Relaxed structures: SrCu2O3

In SrCu2O3, one Sr atom in 8 was replaced by Ca or Ba. All runs used one cell of 48 atoms, in which the atoms and the lattice relaxed.

SrCu2O3 (Pmmn), relaxed in r2SCAN:
{"group": "Pmmn", "origin": 2, "cell": {"a": 3.927, "b": 11.478, "c": 3.512}, "sites": [["Cu", "4e", 0.25, 0.585, 0.4998], ["O", "2b", 0.25, 0.75, 0.4996], ["O", "4e", 0.25, 0.0795, 0.5001], ["Sr", "2a", 0.25, 0.25, 0.0002]]}

SrCu2O3 (Pmmn), relaxed in r2SCAN+D4:
{"group": "Pmmn", "origin": 2, "cell": {"a": 3.919, "b": 11.464, "c": 3.483}, "sites": [["Cu", "4e", 0.25, 0.5849, 0.4999], ["O", "2b", 0.25, 0.75, 0.4996], ["O", "4e", 0.25, 0.0796, 0.5], ["Sr", "2a", 0.25, 0.25, 0.0002]]}

SrCu2O3 (started in Pmmn), relaxed in HSE06:
{"group": "Cmmm", "cell": {"a": 3.948, "b": 11.456, "c": 3.53}, "sites": [["Cu", "4j", 0, 0.3348, 0.5], ["O", "2c", 0, 0.5, 0.5], ["O", "4j", 0, 0.17, 0.5], ["Sr", "2a", 0, 0, 0]]}

Ca substituting for Sr in SrCu2O3 (Pmmn), 1 in 8, relaxed in r2SCAN:
{"group": "Cmmm", "cell": {"a": 7.841, "b": 13.907, "c": 11.465}, "sites": [["Ca", "2b", 0, 0.5, 0], ["Cu", "8n", 0, 0.1254, 0.3343], ["Cu", "8n", 0, 0.3769, 0.3343], ["Cu", "16r", 0.2493, 0.3785, 0.1645], ["O", "4j", 0, 0.1252, 0.5], ["O", "4j", 0, 0.3747, 0.5], ["O", "8n", 0, 0.1257, 0.1689], ["O", "8n", 0, 0.3809, 0.1689], ["O", "8p", 0.2428, 0.3794, 0], ["O", "16r", 0.25, 0.1244, 0.3289], ["Sr", "2a", 0, 0, 0], ["Sr", "4f", 0.25, 0.25, 0.5], ["Sr", "4h", 0.2494, 0, 0.5], ["Sr", "4i", 0, 0.2519, 0]]}

Ca substituting for Sr in SrCu2O3 (Pmmn), 1 in 8, relaxed in PBEsol:
{"group": "Amm2", "cell": {"a": 11.419, "b": 7.811, "c": 13.833}, "sites": [["Ca", "2a", 0, 0, 0.0001], ["Cu", "4c", 0.3344, 0, 0.3746], ["Cu", "4c", 0.3344, 0, 0.6253], ["Cu", "4c", 0.3346, 0, 0.1229], ["Cu", "4c", 0.3346, 0, 0.8769], ["Cu", "8f", 0.1643, 0.2496, 0.8787], ["Cu", "8f", 0.1643, 0.2496, 0.1214], ["O", "2b", 0.5, 0, 0.1253], ["O", "2b", 0.5, 0, 0.3747], ["O", "2b", 0.5, 0, 0.6251], ["O", "2b", 0.5, 0, 0.8745], ["O", "4c", 0.1686, 0, 0.3744], ["O", "4c", 0.1687, 0, 0.6256], ["O", "4c", 0.1691, 0, 0.1194], ["O", "4c", 0.1692, 0, 0.8806], ["O", "4d", 0, 0.2411, 0.8798], ["O", "4d", 0, 0.2414, 0.1208], ["O", "8f", 0.329, 0.2499, 0.3755], ["O", "8f", 0.329, 0.25, 0.6243], ["Sr", "2a", 0, 0, 0.248], ["Sr", "2a", 0, 0, 0.5001], ["Sr", "2a", 0, 0, 0.7522], ["Sr", "4e", 0.5, 0.2493, 0.4999], ["Sr", "4e", 0.5, 0.25, 0.2499]]}

Ca substituting for Sr in SrCu2O3 (Pmmn), 1 in 8, relaxed in r2SCAN+D4:
{"group": "Cmmm", "cell": {"a": 7.825, "b": 13.796, "c": 11.451}, "sites": [["Ca", "2a", 0, 0, 0], ["Cu", "8n", 0, 0.1231, 0.3342], ["Cu", "8n", 0, 0.3746, 0.3342], ["Cu", "16r", 0.2493, 0.1215, 0.1645], ["O", "4j", 0, 0.1253, 0.5], ["O", "4j", 0, 0.3748, 0.5], ["O", "8n", 0, 0.1191, 0.1686], ["O", "8n", 0, 0.3743, 0.1688], ["O", "8p", 0.2429, 0.1207, 0], ["O", "16r", 0.25, 0.3756, 0.329], ["Sr", "2b", 0, 0.5, 0], ["Sr", "4f", 0.25, 0.25, 0.5], ["Sr", "4h", 0.2494, 0.5, 0.5], ["Sr", "4i", 0, 0.2482, 0]]}

Ca substituting for Sr in SrCu2O3 (Pmmn), 1 in 8, relaxed in HSE06:
{"group": "Cmmm", "cell": {"a": 7.883, "b": 13.989, "c": 11.441}, "sites": [["Ca", "2a", 0, 0, 0], ["Cu", "8n", 0, 0.1233, 0.3341], ["Cu", "8n", 0, 0.3746, 0.3341], ["Cu", "16r", 0.2493, 0.1219, 0.1646], ["O", "4j", 0, 0.1253, 0.5], ["O", "4j", 0, 0.3748, 0.5], ["O", "8n", 0, 0.1195, 0.1684], ["O", "8n", 0, 0.3742, 0.1683], ["O", "8p", 0.2434, 0.1209, 0], ["O", "16r", 0.2499, 0.1245, 0.3293], ["Sr", "2b", 0, 0.5, 0], ["Sr", "4f", 0.25, 0.25, 0.5], ["Sr", "4h", 0.2493, 0.5, 0.5], ["Sr", "4i", 0, 0.2479, 0]]}

Ba substituting for Sr in SrCu2O3 (Pmmn), 1 in 8, relaxed in r2SCAN:
{"group": "Amm2", "cell": {"a": 11.487, "b": 7.869, "c": 14.243}, "sites": [["Ba", "2a", 0, 0, 0], ["Cu", "4c", 0.3357, 0, 0.3754], ["Cu", "4c", 0.3357, 0, 0.6247], ["Cu", "4c", 0.336, 0, 0.1274], ["Cu", "4c", 0.336, 0, 0.8726], ["Cu", "8f", 0.1655, 0.2492, 0.3708], ["Cu", "8f", 0.1655, 0.2491, 0.6293], ["O", "2b", 0.5, 0, 0.1241], ["O", "2b", 0.5, 0, 0.3751], ["O", "2b", 0.5, 0, 0.6247], ["O", "2b", 0.5, 0, 0.8757], ["O", "4c", 0.1719, 0, 0.3759], ["O", "4c", 0.1719, 0, 0.6242], ["O", "4c", 0.1727, 0, 0.1328], ["O", "4c", 0.1727, 0, 0.8673], ["O", "4d", 0, 0.2432, 0.6294], ["O", "4d", 0, 0.2432, 0.3704], ["O", "8f", 0.3302, 0.2499, 0.3742], ["O", "8f", 0.3302, 0.2499, 0.6259], ["Sr", "2a", 0, 0, 0.2513], ["Sr", "2a", 0, 0, 0.5], ["Sr", "2a", 0, 0, 0.7487], ["Sr", "4e", 0.5, 0.2493, 0], ["Sr", "4e", 0.5, 0.25, 0.25]]}

Ba substituting for Sr in SrCu2O3 (Pmmn), 1 in 8, relaxed in PBEsol:
{"group": "Amm2", "cell": {"a": 11.442, "b": 7.836, "c": 14.152}, "sites": [["Ba", "2a", 0, 0, 0.0001], ["Cu", "4c", 0.3359, 0, 0.6247], ["Cu", "4c", 0.3359, 0, 0.3752], ["Cu", "4c", 0.3361, 0, 0.8724], ["Cu", "4c", 0.3361, 0, 0.1275], ["Cu", "8f", 0.1652, 0.2494, 0.3707], ["Cu", "8f", 0.1652, 0.2494, 0.6294], ["O", "2b", 0.5, 0, 0.1239], ["O", "2b", 0.5, 0, 0.375], ["O", "2b", 0.5, 0, 0.6247], ["O", "2b", 0.5, 0, 0.8758], ["O", "4c", 0.1719, 0, 0.6243], ["O", "4c", 0.1719, 0, 0.3758], ["O", "4c", 0.1724, 0, 0.8676], ["O", "4c", 0.1724, 0, 0.1325], ["O", "4d", 0, 0.2421, 0.371], ["O", "4d", 0, 0.2422, 0.6293], ["O", "8f", 0.3301, 0.2499, 0.6259], ["O", "8f", 0.3301, 0.2499, 0.374], ["Sr", "2a", 0, 0, 0.2514], ["Sr", "2a", 0, 0, 0.5001], ["Sr", "2a", 0, 0, 0.7487], ["Sr", "4e", 0.5, 0.2493, 0.9999], ["Sr", "4e", 0.5, 0.25, 0.7499]]}

Ba substituting for Sr in SrCu2O3 (Pmmn), 1 in 8, relaxed in r2SCAN+D4:
{"group": "Amm2", "cell": {"a": 11.474, "b": 7.854, "c": 14.128}, "sites": [["Ba", "2a", 0, 0, 0], ["Cu", "4c", 0.3356, 0, 0.3755], ["Cu", "4c", 0.3357, 0, 0.6246], ["Cu", "4c", 0.3359, 0, 0.1274], ["Cu", "4c", 0.336, 0, 0.8727], ["Cu", "8f", 0.1655, 0.2492, 0.3707], ["Cu", "8f", 0.1656, 0.2492, 0.6293], ["O", "2b", 0.5, 0, 0.124], ["O", "2b", 0.5, 0, 0.3749], ["O", "2b", 0.5, 0, 0.6246], ["O", "2b", 0.5, 0, 0.8755], ["O", "4c", 0.1718, 0, 0.376], ["O", "4c", 0.1718, 0, 0.6242], ["O", "4c", 0.1727, 0, 0.1329], ["O", "4c", 0.1727, 0, 0.8672], ["O", "4d", 0, 0.2432, 0.6293], ["O", "4d", 0, 0.2433, 0.3703], ["O", "8f", 0.3303, 0.2499, 0.3743], ["O", "8f", 0.3303, 0.2499, 0.6259], ["Sr", "2a", 0, 0, 0.2513], ["Sr", "2a", 0, 0, 0.5], ["Sr", "2a", 0, 0, 0.7487], ["Sr", "4e", 0.5, 0.2494, 0], ["Sr", "4e", 0.5, 0.25, 0.25]]}

Ba substituting for Sr in SrCu2O3 (Pmmn), 1 in 8, relaxed in HSE06:
{"group": "Amm2", "cell": {"a": 11.466, "b": 7.914, "c": 14.303}, "sites": [["Ba", "2a", 0, 0, 0], ["Cu", "4c", 0.3356, 0, 0.3754], ["Cu", "4c", 0.3357, 0, 0.6246], ["Cu", "4c", 0.3357, 0, 0.8728], ["Cu", "4c", 0.3358, 0, 0.1273], ["Cu", "8f", 0.1657, 0.2491, 0.3713], ["Cu", "8f", 0.1657, 0.2491, 0.6287], ["O", "2b", 0.5, 0, 0.1241], ["O", "2b", 0.5, 0, 0.375], ["O", "2b", 0.5, 0, 0.6248], ["O", "2b", 0.5, 0, 0.8757], ["O", "4c", 0.1717, 0, 0.3761], ["O", "4c", 0.1717, 0, 0.6241], ["O", "4c", 0.1722, 0, 0.8679], ["O", "4c", 0.1722, 0, 0.1322], ["O", "4d", 0, 0.2435, 0.6292], ["O", "4d", 0, 0.2436, 0.3706], ["O", "8f", 0.3307, 0.2498, 0.3743], ["O", "8f", 0.3307, 0.2498, 0.6257], ["Sr", "2a", 0, 0, 0.2514], ["Sr", "2a", 0, 0, 0.5], ["Sr", "2a", 0, 0, 0.7486], ["Sr", "4e", 0.5, 0.2491, 0], ["Sr", "4e", 0.5, 0.25, 0.25]]}
